Relaxed structures: TiNbMoAl5

In TiNbMoAl5, every Mo atom was replaced by Ta or W. Each began in the structure of TiNbMoAl5, and the atoms and the lattice relaxed within its symmetry.

TiNbMoAl5 (P4/mmm), relaxed in revTPSS (VASP):
{"group": "P4/mmm", "cell": {"a": 3.912, "c": 8.2}, "sites": [["Al", "1a", 0, 0, 0], ["Al", "4i", 0, 0.5, 0.2504], ["Mo", "1d", 0.5, 0.5, 0.5], ["Nb", "1b", 0, 0, 0.5], ["Ti", "1c", 0.5, 0.5, 0]]}

TiNbMoAl5 (P4/mmm), relaxed in PBE (SIESTA):
{"group": "P4/mmm", "cell": {"a": 3.934, "c": 8.304}, "sites": [["Al", "1a", 0, 0, 0], ["Al", "4i", 0, 0.5, 0.2504], ["Mo", "1d", 0.5, 0.5, 0.5], ["Nb", "1b", 0, 0, 0.5], ["Ti", "1c", 0.5, 0.5, 0]]}

TiNbTaAl5 (P4/mmm), relaxed in PBEsol (our DFT code):
{"group": "P4/mmm", "cell": {"a": 3.928, "c": 8.285}, "sites": [["Al", "1a", 0, 0, 0], ["Al", "4i", 0, 0.5, 0.2488], ["Nb", "1b", 0, 0, 0.5], ["Ta", "1d", 0.5, 0.5, 0.5], ["Ti", "1c", 0.5, 0.5, 0]]}

TiNbTaAl5 (P4/mmm), relaxed in revTPSS (VASP):
{"group": "P4/mmm", "cell": {"a": 3.937, "c": 8.278}, "sites": [["Al", "1a", 0, 0, 0], ["Al", "4i", 0, 0.5, 0.2486], ["Nb", "1b", 0, 0, 0.5], ["Ta", "1d", 0.5, 0.5, 0.5], ["Ti", "1c", 0.5, 0.5, 0]]}

TiNbTaAl5 (P4/mmm), relaxed in PBE (SIESTA):
{"group": "P4/mmm", "cell": {"a": 3.965, "c": 8.365}, "sites": [["Al", "1a", 0, 0, 0], ["Al", "4i", 0, 0.5, 0.2485], ["Nb", "1b", 0, 0, 0.5], ["Ta", "1d", 0.5, 0.5, 0.5], ["Ti", "1c", 0.5, 0.5, 0]]}

TiNbWAl5 (P4/mmm), relaxed in revTPSS (VASP):
{"group": "P4/mmm", "cell": {"a": 3.906, "c": 8.216}, "sites": [["Al", "1a", 0, 0, 0], ["Al", "4i", 0, 0.5, 0.251], ["Nb", "1b", 0, 0, 0.5], ["Ti", "1c", 0.5, 0.5, 0], ["W", "1d", 0.5, 0.5, 0.5]]}

TiNbWAl5 (P4/mmm), relaxed in PBE (SIESTA):
{"group": "P4/mmm", "cell": {"a": 3.936, "c": 8.32}, "sites": [["Al", "1a", 0, 0, 0], ["Al", "4i", 0, 0.5, 0.2506], ["Nb", "1b", 0, 0, 0.5], ["Ti", "1c", 0.5, 0.5, 0], ["W", "1d", 0.5, 0.5, 0.5]]}
